Relaxed structures: Ag2HgGeSe2Te2

In Ag2HgGeSe2Te2, one Ag atom in 8 was replaced by Na, Ni or Zn. All runs used one cell of 32 atoms, in which the atoms and the lattice relaxed.

Ag2HgGeSe2Te2 (C2), relaxed in PBEsol:
{"group": "C2", "cell": {"a": 13.407, "b": 6.134, "c": 6.12, "beta": 116.0}, "sites": [["Ag", "4c", 0.2485, 0.0192, 0.2825], ["Ge", "2b", 0, 0.9656, 0.5], ["Hg", "2a", 0, 0.4728, 0], ["Se", "4c", 0.117, 0.7594, 0.3698], ["Te", "4c", 0.1341, 0.223, 0.8492]]}

Ag2HgGeSe2Te2 (C2), relaxed in HISS:
{"group": "C2", "cell": {"a": 13.841, "b": 6.09, "c": 6.049, "beta": 114.75}, "sites": [["Ag", "4c", 0.2495, 0.5058, 0.716], ["Ge", "2b", 0, 0.9746, 0.5], ["Hg", "2a", 0, 0.4882, 0], ["Se", "4c", 0.1121, 0.7635, 0.3771], ["Te", "4c", 0.1266, 0.2201, 0.85]]}

Ag2HgGeSe2Te2 (C2), relaxed in HSE06:
{"group": "C2", "cell": {"a": 13.822, "b": 6.141, "c": 6.096, "beta": 114.9}, "sites": [["Ag", "4c", 0.2491, 0.5083, 0.7157], ["Ge", "2b", 0, 0.9737, 0.5], ["Hg", "2a", 0, 0.4844, 0], ["Se", "4c", 0.113, 0.7638, 0.3761], ["Te", "4c", 0.1282, 0.2197, 0.8501]]}

Na substituting for Ag in Ag2HgGeSe2Te2 (C2), 1 in 8, relaxed in r2SCAN:
32
Lattice="2.6871 6.1492 -5.478 -2.5943 6.1563 5.5312 13.7605 0.102 0.183" pbc="T T T"
Se 3.134 4.499 -3.48
Na 5.082 6.442 -3.495
Se 10.174 7.82 -3.364
Ge 15.108 5.958 -2.573
Ge 8.351 9.145 -2.593
Se 13.168 4.769 -1.84
Se 6.476 8.005 -1.728
Ag 4.187 3.212 -1.451
Ag 11.086 6.38 -1.406
Ag 4.243 9.469 -1.406
Te 2.272 1.231 -0.888
Te 2.317 7.438 -0.86
Te 9.157 4.459 -0.741
Te 9.264 10.738 -0.714
Hg 13.835 2.9 0.076
Hg 6.99 6.025 0.138
Hg 13.798 9.025 0.065
Hg 6.943 12.117 0.095
Te 4.742 4.505 0.931
Te 11.584 1.468 1.044
Te 11.568 7.595 1.017
Te 4.701 10.702 1.025
Ag 9.546 3.28 1.736
Ag 2.706 6.301 1.662
Ag 9.596 9.491 1.726
Se 0.649 4.638 1.998
Se 7.556 7.848 2.17
Ge 12.515 6.005 2.882
Ge 5.63 9.078 2.869
Se 10.585 4.782 3.612
Se 3.713 7.816 3.558
Ag 8.581 6.453 4.127

Na substituting for Ag in Ag2HgGeSe2Te2 (C2), 1 in 8, relaxed in PBEsol:
32
Lattice="2.6906 6.1121 -5.4556 -2.5665 6.1129 5.5168 13.4924 0.1388 0.084" pbc="T T T"
Se 3.152 4.439 -3.495
Na 4.933 6.518 -3.411
Se 10.064 7.758 -3.401
Ge 14.853 5.939 -2.666
Ge 8.252 9.119 -2.621
Se 12.907 4.734 -1.93
Se 6.384 8.019 -1.671
Ag 4.096 3.18 -1.466
Ag 10.901 6.339 -1.447
Ag 4.162 9.411 -1.391
Te 2.301 1.174 -0.878
Te 9.02 4.45 -0.789
Te 2.319 7.389 -0.844
Te 9.133 10.736 -0.745
Hg 0.142 2.784 -0.114
Hg 13.548 9.032 -0.054
Hg 6.885 6.011 0.104
Hg 6.799 12.082 0.058
Te 11.376 1.517 0.934
Te 4.647 4.492 0.855
Te 11.339 7.601 0.904
Te 4.55 10.701 0.977
Ag 9.356 3.252 1.632
Ag 2.678 6.249 1.627
Ag 9.411 9.452 1.625
Se 0.697 4.58 1.97
Se 7.458 7.806 2.109
Ge 12.276 5.985 2.754
Ge 5.51 9.043 2.791
Se 10.32 4.768 3.481
Se 3.59 7.764 3.498
Ag 8.406 6.437 4.065

Na substituting for Ag in Ag2HgGeSe2Te2 (C2), 1 in 8, relaxed in HISS:
32
Lattice="2.6657 6.0816 -5.4309 -2.5839 6.0786 5.4673 13.9518 0.0862 0.3125" pbc="T T T"
Na 5.202 6.249 -3.5
Se 3.103 4.488 -3.373
Se 10.242 7.751 -3.2
Ge 8.42 9.085 -2.512
Ge 15.265 5.942 -2.418
Se 13.365 4.703 -1.759
Se 6.555 7.88 -1.767
Ag 4.231 3.081 -1.405
Ag 4.262 9.235 -1.359
Ag 11.181 6.164 -1.32
Te 2.18 1.263 -0.844
Te 2.226 7.366 -0.812
Te 9.157 4.407 -0.619
Te 9.261 10.587 -0.584
Hg 0.066 2.921 -0.047
Hg 7.067 6.086 0.208
Hg 13.99 9.056 0.238
Hg 7.045 12.143 0.166
Te 4.893 4.448 0.943
Te 4.88 10.57 1.004
Te 11.833 1.418 1.094
Te 11.823 7.471 1.055
Ag 2.777 6.123 1.644
Ag 9.751 3.121 1.785
Ag 9.794 9.229 1.793
Se 0.623 4.601 2.057
Se 7.631 7.748 2.278
Ge 5.73 9.017 2.887
Ge 12.691 5.979 2.981
Se 3.838 7.726 3.504
Se 10.803 4.707 3.637
Ag 8.679 6.209 4.172

Na substituting for Ag in Ag2HgGeSe2Te2 (C2), 1 in 8, relaxed in HSE06:
32
Lattice="2.6809 6.1337 -5.4771 -2.6051 6.131 5.511 13.9496 0.0804 0.2675" pbc="T T T"
Na 5.223 6.302 -3.553
Se 3.119 4.53 -3.399
Se 10.261 7.81 -3.255
Ge 8.423 9.155 -2.559
Ge 15.268 5.991 -2.484
Se 13.348 4.747 -1.818
Se 6.543 7.951 -1.795
Ag 4.238 3.11 -1.432
Ag 11.167 6.217 -1.363
Ag 4.254 9.317 -1.38
Te 2.196 1.281 -0.858
Te 2.237 7.433 -0.815
Te 9.171 4.433 -0.646
Te 9.278 10.669 -0.617
Hg 0.063 2.941 -0.055
Hg 7.044 12.23 0.133
Hg 7.066 6.125 0.183
Hg 13.98 9.121 0.191
Te 4.873 4.479 0.925
Te 11.796 7.53 1.016
Te 4.863 10.654 0.987
Te 11.812 1.426 1.055
Ag 2.771 6.168 1.637
Ag 9.746 3.144 1.77
Ag 9.788 9.312 1.772
Se 0.627 4.639 2.074
Se 7.637 7.812 2.268
Ge 5.717 9.086 2.884
Ge 12.677 6.024 2.955
Se 3.805 7.785 3.503
Se 10.771 4.746 3.623
Ag 8.658 6.265 4.171

Ni substituting for Ag in Ag2HgGeSe2Te2 (C2), 1 in 8, spin-polarized, relaxed in r2SCAN:
32
Lattice="2.6821 6.1519 -5.4816 -2.6873 6.1825 5.5131 13.5565 -0.006 -0.0233" pbc="T T T"
Ni 5.31 6.1 -3.913
Se 3.398 4.771 -3.509
Se 10.04 7.744 -3.434
Ge 1.407 5.977 -2.761
Ge 8.098 8.988 -2.805
Se 6.128 7.647 -2.289
Se 13.076 4.689 -2.022
Ag 4.073 3.167 -1.564
Ag 4.247 9.318 -1.557
Ag 11.062 6.313 -1.467
Te 9 4.491 -0.861
Te 8.937 10.55 -0.853
Te 2.236 7.534 -0.824
Te 2.248 1.269 -0.609
Hg 6.737 5.982 -0.097
Hg 0.025 9.055 0.013
Hg 6.798 12.152 0.031
Hg 0.007 2.898 0.054
Te 11.335 1.346 0.78
Te 4.545 4.478 0.828
Te 4.478 10.713 0.81
Te 11.383 7.582 0.965
Ag 9.395 3.201 1.549
Ag 2.596 6.314 1.631
Ag 9.341 9.387 1.629
Se 7.234 7.834 1.949
Se 0.546 4.723 2.08
Ge 5.381 9.124 2.746
Ge -1.328 5.964 2.873
Se 10.286 4.717 3.478
Se 3.522 7.844 3.508
Ag 8.162 6.294 3.846

Ni substituting for Ag in Ag2HgGeSe2Te2 (C2), 1 in 8, spin-polarized, relaxed in PBEsol (doubtful):
32
Lattice="2.6496 6.0812 -5.4587 -2.6606 6.089 5.4621 13.3887 -0.0122 -0.032" pbc="T T T"
Ni 5.26 6.083 -3.961
Se 3.462 4.735 -3.48
Se 9.939 7.624 -3.425
Ge 1.394 5.894 -2.765
Ge 7.975 8.858 -2.774
Se 5.995 7.475 -2.287
Se 12.869 4.591 -2.056
Ag 4.016 3.126 -1.566
Ag 10.875 6.159 -1.517
Ag 4.192 9.165 -1.538
Te 8.873 4.42 -0.817
Te 2.193 7.451 -0.809
Te 8.808 10.439 -0.831
Te 2.237 1.283 -0.583
Hg 6.646 5.951 -0.092
Hg 0.019 2.916 0.04
Hg 0.043 9.036 0.042
Hg 6.658 12.033 -0.024
Te 11.2 1.344 0.749
Te 4.487 4.397 0.795
Te 11.258 7.469 0.841
Te 4.365 10.607 0.771
Ag 9.28 3.124 1.539
Ag 9.261 9.198 1.544
Ag 2.572 6.189 1.561
Se 7.201 7.687 1.95
Se 0.579 4.629 2.087
Ge 5.315 8.998 2.692
Ge -1.319 5.911 2.823
Se 10.123 4.634 3.429
Se 3.425 7.707 3.432
Ag 8.056 6.172 3.839

Zn substituting for Ag in Ag2HgGeSe2Te2 (C2), 1 in 8, relaxed in r2SCAN:
32
Lattice="2.6944 6.2315 -5.5879 -2.7078 6.2131 5.5609 13.488 -0.0148 -0.0966" pbc="T T T"
Zn 5.313 6.231 -4.063
Se 3.353 4.786 -3.58
Se 10.018 7.824 -3.549
Ge 8.06 9.063 -2.921
Ge 1.43 6.072 -2.828
Se 13.041 4.748 -2.173
Se 6.125 7.708 -2.244
Ag 4.163 9.393 -1.662
Ag 4.107 3.263 -1.602
Ag 11.031 6.371 -1.584
Te 8.996 4.531 -0.927
Te 8.863 10.617 -0.934
Te 2.231 7.583 -0.845
Te 2.214 1.364 -0.746
Hg 13.42 9.073 -0.337
Hg 13.453 2.961 -0.092
Hg 6.795 12.328 -0.073
Hg 6.74 5.953 -0.044
Te 11.284 1.358 0.735
Te 4.499 4.506 0.829
Te 4.53 10.741 0.751
Te 11.312 7.649 0.853
Ag 9.338 3.218 1.479
Ag 9.277 9.447 1.544
Ag 2.556 6.361 1.62
Se 7.209 7.868 1.953
Se 0.539 4.738 2.072
Ge 5.352 9.162 2.744
Ge -1.353 5.994 2.828
Se 10.178 4.758 3.422
Se 3.471 7.898 3.499
Ag 8.038 6.302 3.875

Zn substituting for Ag in Ag2HgGeSe2Te2 (C2), 1 in 8, relaxed in PBEsol:
32
Lattice="2.6777 6.1606 -5.5309 -2.6917 6.1605 5.524 13.3482 -0.0156 -0.124" pbc="T T T"
Zn 5.276 6.159 -4.042
Se 3.342 4.712 -3.517
Se 9.969 7.737 -3.512
Ge 7.992 8.98 -2.886
Ge 1.378 6.005 -2.787
Se 12.843 4.659 -2.175
Se 6.041 7.624 -2.217
Ag 4.079 3.189 -1.577
Ag 10.898 6.272 -1.583
Ag 4.108 9.267 -1.638
Te 8.896 4.503 -0.906
Te 8.777 10.55 -0.907
Te 2.184 7.533 -0.811
Te 2.176 1.376 -0.741
Hg 13.328 9.088 -0.227
Hg 13.305 2.954 -0.089
Hg 6.667 5.951 -0.049
Hg 6.71 12.237 -0.04
Te 11.142 1.351 0.666
Te 4.483 10.629 0.719
Te 4.454 4.469 0.783
Te 11.195 7.574 0.784
Ag 9.257 3.178 1.437
Ag 9.21 9.33 1.485
Ag 2.551 6.272 1.57
Se 7.178 7.783 1.928
Se 0.571 4.68 2.059
Ge 5.294 9.065 2.728
Ge -1.349 5.935 2.806
Se 10.029 4.696 3.364
Se 3.391 7.783 3.452
Ag 7.956 6.232 3.822

Zn substituting for Ag in Ag2HgGeSe2Te2 (C2), 1 in 8, relaxed in HSE06:
32
Lattice="2.6889 6.209 -5.5796 -2.6979 6.183 5.5462 13.6487 -0.0095 0" pbc="T T T"
Zn 5.346 6.212 -4.036
Se 3.359 4.779 -3.532
Se 10.081 7.792 -3.451
Ge 8.131 9.064 -2.872
Ge 1.424 6.075 -2.819
Se 6.2 7.708 -2.213
Se 13.211 4.705 -2.13
Ag 4.13 3.191 -1.579
Ag 4.181 9.332 -1.591
Ag 11.123 6.244 -1.519
Te 8.887 10.595 -0.865
Te 9.025 4.5 -0.833
Te 2.203 7.558 -0.82
Te 2.181 1.36 -0.734
Hg 13.61 9.143 -0.212
Hg -0.012 3.057 0.036
Hg 6.83 6.033 0.029
Hg 6.855 12.364 -0.029
Te 11.504 1.344 0.786
Te 4.619 4.479 0.826
Te 4.622 10.718 0.792
Te 11.527 7.613 0.867
Ag 9.492 3.119 1.54
Ag 2.625 6.265 1.603
Ag 9.451 9.337 1.552
Se 7.308 7.848 2.045
Se 0.553 4.72 2.124
Ge -1.365 5.995 2.802
Ge 5.427 9.147 2.784
Se 10.341 4.722 3.464
Se 3.548 7.847 3.479
Ag 8.157 6.211 3.94
